Cr2TaMoC4 (P2/m)

Cr2TaMoC4 was built from Cr2TaNbC4 (P2/m; itself made from TaC by substitution) by replacing Nb by Mo.

The geometry is from r2SCAN (500 eV cutoff) under symmetry constraints. Values from PBEsol and the machine-learned potential MACE-MPA-0 follow a separate relaxation.

Computing times, on virtual CPUs of a shared AMD EPYC server
Method | k-points | One run
r2SCAN | 8×12×7 | 2.1 min on 1 CPU
PBEsol | 8×12×7 | 80 s on 1 CPU
r2SCAN+rVV10 | 8×12×7 | 92 s on 1 CPU
MACE-MPA-0 | n/a | under 1 s on 1 CPU
PBEsol+DMFT (w2dynamics) | 12×8×8 | not given
One run is the wall time to compute the 8-atom cell from scratch, at fixed geometry with those k-points, plus any analysis of its bands, orbitals and charges, which differs between methods. DMFT's k-points and times are for primitive cells, which can have fewer atoms, and one run covers its bands and all the iterations of its loop.

A machine-learned potential finds that this structure, once disturbed, distorts and gains at least 8 meV per atom. r2SCAN tends to overstate a metal's moments. The formation energy's elemental references include diamond-cubic C. The density of states is a broadened average over interpolated bands, and can be 20% or more from the value at the Fermi level itself. Bulk Cr2TaMoC4 was computed with parallel spins. At its relaxed geometry under PBEsol, the lower of two antiparallel starts ends within 15 meV per magnetic atom, so the true order is left open. That test may not hold for r2SCAN, which finds much larger moments.

data_Cr2TaMoC4
_symmetry_space_group_name_H-M 'P2/m'
_symmetry_Int_Tables_number 10
_cell_length_a 5.157
_cell_length_b 3.077
_cell_length_c 5.338
_cell_angle_alpha 90
_cell_angle_beta 110.24
_cell_angle_gamma 90
loop_
_atom_site_label
_atom_site_fract_x
_atom_site_fract_y
_atom_site_fract_z
C1 0.7398 0 0.2487
C2 0.262 0.5 0.2551
Cr1 0.5 0.5 0
Cr2 0.5 0 0.5
Mo1 0 0.5 0.5
Ta1 0 0 0

Property | r2SCAN | PBEsol | MACE-MPA-0
Formation energy (eV/atom) | −0.156 | −0.084 | −0.041
Spin moment per atom (μB) | 0.50 | 0.37 | n/a
Volume per atom (Å³) | 9.93 | 9.52 | 9.54
Bulk modulus (GPa) | 275 | 309 | 283
Density of states at E_F (states/eV per atom) | 0.42 | 0.60 | n/a

It has no band gap in r2SCAN. Dynamical mean-field theory (PBEsol+DMFT in w2dynamics; U = 4.5 eV and J = 0.7 eV on Cr d; U = 3.2 eV and J = 0.53 eV on Mo d) describes the paramagnet at 600 K. Such results depend on U and J. The paramagnet is a bad metal, in which d electrons of Cr scatter too strongly to form quasiparticles, so it has no mass enhancement. It has unscreened d moments of up to 1.5 μB.

At 0 K, PBEsol finds it unstable, with imaginary vibration at the zone centre (down to 51i cm⁻¹).